Relaxed structures: AgCuCdSiSe4

In AgCuCdSiSe4, every Cu atom was replaced by Li, In or Au. Each began in the structure of AgCuCdSiSe4, and the atoms and the lattice relaxed within its symmetry.

AgCuCdSiSe4 (I-4), relaxed in WC (GPAW):
{"group": "I-4", "cell": {"a": 5.79, "c": 11.191}, "sites": [["Ag", "2a", 0, 0, 0], ["Cd", "2d", 0, 0.5, 0.75], ["Cu", "2b", 0, 0, 0.5], ["Se", "8g", 0.2091, 0.2611, 0.3753], ["Si", "2c", 0, 0.5, 0.25]]}

AgCuCdSiSe4 (I-4), relaxed in vdW-DF3-opt1 (Quantum ESPRESSO):
{"group": "I-4", "cell": {"a": 5.815, "c": 11.184}, "sites": [["Ag", "2a", 0, 0, 0], ["Cd", "2d", 0, 0.5, 0.75], ["Cu", "2b", 0, 0, 0.5], ["Se", "8g", 0.2078, 0.2611, 0.3756], ["Si", "2c", 0, 0.5, 0.25]]}

AgCuCdSiSe4 (I-4), relaxed in PBE0 (VASP):
{"group": "I-4", "cell": {"a": 5.821, "c": 11.414}, "sites": [["Ag", "2a", 0, 0, 0], ["Cd", "2d", 0, 0.5, 0.75], ["Cu", "2b", 0, 0, 0.5], ["Se", "8g", 0.2062, 0.2645, 0.3716], ["Si", "2c", 0, 0.5, 0.25]]}

AgCuCdSiSe4 (I-4), relaxed in optB88-vdW (SIESTA):
{"group": "I-4", "cell": {"a": 5.92, "c": 11.475}, "sites": [["Ag", "2a", 0, 0, 0], ["Cd", "2d", 0, 0.5, 0.75], ["Cu", "2b", 0, 0, 0.5], ["Se", "8g", 0.2086, 0.2614, 0.3738], ["Si", "2c", 0, 0.5, 0.25]]}

AgLiCdSiSe4 (I-4), relaxed in vdW-DF3-opt1 (Quantum ESPRESSO):
{"group": "I-4", "cell": {"a": 5.763, "c": 11.717}, "sites": [["Ag", "2a", 0, 0, 0], ["Cd", "2d", 0, 0.5, 0.75], ["Li", "2b", 0, 0, 0.5], ["Se", "8g", 0.2124, 0.268, 0.3708], ["Si", "2c", 0, 0.5, 0.25]]}

AgLiCdSiSe4 (I-4), relaxed in PBE0 (VASP):
{"group": "I-4", "cell": {"a": 5.783, "c": 11.872}, "sites": [["Ag", "2a", 0, 0, 0], ["Cd", "2d", 0, 0.5, 0.75], ["Li", "2b", 0, 0, 0.5], ["Se", "8g", 0.2103, 0.2701, 0.3678], ["Si", "2c", 0, 0.5, 0.25]]}

AgLiCdSiSe4 (I-4), relaxed in HSE06 (VASP):
{"group": "I-4", "cell": {"a": 5.788, "c": 11.881}, "sites": [["Ag", "2a", 0, 0, 0], ["Cd", "2d", 0, 0.5, 0.75], ["Li", "2b", 0, 0, 0.5], ["Se", "8g", 0.2104, 0.2703, 0.3678], ["Si", "2c", 0, 0.5, 0.25]]}

AgInCdSiSe4 (I-4), unstable to distortion according to a learned potential, relaxed in vdW-DF3-opt1 (Quantum ESPRESSO):
{"group": "I-4", "cell": {"a": 6.102, "c": 12.164}, "sites": [["Ag", "2a", 0, 0, 0], ["Cd", "2d", 0, 0.5, 0.75], ["In", "2b", 0, 0, 0.5], ["Se", "8g", 0.2457, 0.2508, 0.3756], ["Si", "2c", 0, 0.5, 0.25]]}

AgInCdSiSe4 (I-4), unstable to distortion according to a learned potential, relaxed in r2SCAN (VASP):
{"group": "I-4", "cell": {"a": 6.16, "c": 12.156}, "sites": [["Ag", "2a", 0, 0, 0], ["Cd", "2d", 0, 0.5, 0.75], ["In", "2b", 0, 0, 0.5], ["Se", "8g", 0.2442, 0.2469, 0.376], ["Si", "2c", 0, 0.5, 0.25]]}

AgInCdSiSe4 (I-4), unstable to distortion according to a learned potential, relaxed in PBE0 (VASP):
{"group": "I-4", "cell": {"a": 6.176, "c": 12.119}, "sites": [["Ag", "2a", 0, 0, 0], ["Cd", "2d", 0, 0.5, 0.75], ["In", "2b", 0, 0, 0.5], ["Se", "8g", 0.2428, 0.2445, 0.376], ["Si", "2c", 0, 0.5, 0.25]]}

AgInCdSiSe4 (I-4), unstable to distortion according to a learned potential, relaxed in HSE06 (VASP):
{"group": "I-4", "cell": {"a": 6.175, "c": 12.149}, "sites": [["Ag", "2a", 0, 0, 0], ["Cd", "2d", 0, 0.5, 0.75], ["In", "2b", 0, 0, 0.5], ["Se", "8g", 0.2425, 0.245, 0.3759], ["Si", "2c", 0, 0.5, 0.25]]}

AgAuCdSiSe4 (I-4), unstable to distortion according to a learned potential, relaxed in WC (GPAW):
{"group": "I-4", "cell": {"a": 5.83, "c": 11.768}, "sites": [["Ag", "2a", 0, 0, 0], ["Au", "2b", 0, 0, 0.5], ["Cd", "2d", 0, 0.5, 0.75], ["Se", "8g", 0.2234, 0.2752, 0.3682], ["Si", "2c", 0, 0.5, 0.25]]}

AgAuCdSiSe4 (I-4), unstable to distortion according to a learned potential, relaxed in vdW-DF3-opt1 (Quantum ESPRESSO):
{"group": "I-4", "cell": {"a": 5.847, "c": 11.809}, "sites": [["Ag", "2a", 0, 0, 0], ["Au", "2b", 0, 0, 0.5], ["Cd", "2d", 0, 0.5, 0.75], ["Se", "8g", 0.2224, 0.2754, 0.3683], ["Si", "2c", 0, 0.5, 0.25]]}

AgAuCdSiSe4 (I-4), unstable to distortion according to a learned potential, relaxed in r2SCAN (VASP):
{"group": "I-4", "cell": {"a": 5.858, "c": 11.898}, "sites": [["Ag", "2a", 0, 0, 0], ["Au", "2b", 0, 0, 0.5], ["Cd", "2d", 0, 0.5, 0.75], ["Se", "8g", 0.2195, 0.2765, 0.3665], ["Si", "2c", 0, 0.5, 0.25]]}

AgAuCdSiSe4 (I-4), unstable to distortion according to a learned potential, relaxed in PBE0 (VASP):
{"group": "I-4", "cell": {"a": 5.844, "c": 11.967}, "sites": [["Ag", "2a", 0, 0, 0], ["Au", "2b", 0, 0, 0.5], ["Cd", "2d", 0, 0.5, 0.75], ["Se", "8g", 0.2186, 0.2768, 0.3653], ["Si", "2c", 0, 0.5, 0.25]]}

AgAuCdSiSe4 (I-4), unstable to distortion according to a learned potential, relaxed in HSE06 (VASP):
{"group": "I-4", "cell": {"a": 5.849, "c": 11.971}, "sites": [["Ag", "2a", 0, 0, 0], ["Au", "2b", 0, 0, 0.5], ["Cd", "2d", 0, 0.5, 0.75], ["Se", "8g", 0.2184, 0.2767, 0.3654], ["Si", "2c", 0, 0.5, 0.25]]}

AgAuCdSiSe4 (I-4), unstable to distortion according to a learned potential, relaxed in optB88-vdW (SIESTA):
{"group": "I-4", "cell": {"a": 5.899, "c": 12.318}, "sites": [["Ag", "2a", 0, 0, 0], ["Au", "2b", 0, 0, 0.5], ["Cd", "2d", 0, 0.5, 0.75], ["Se", "8g", 0.2239, 0.2758, 0.3659], ["Si", "2c", 0, 0.5, 0.25]]}
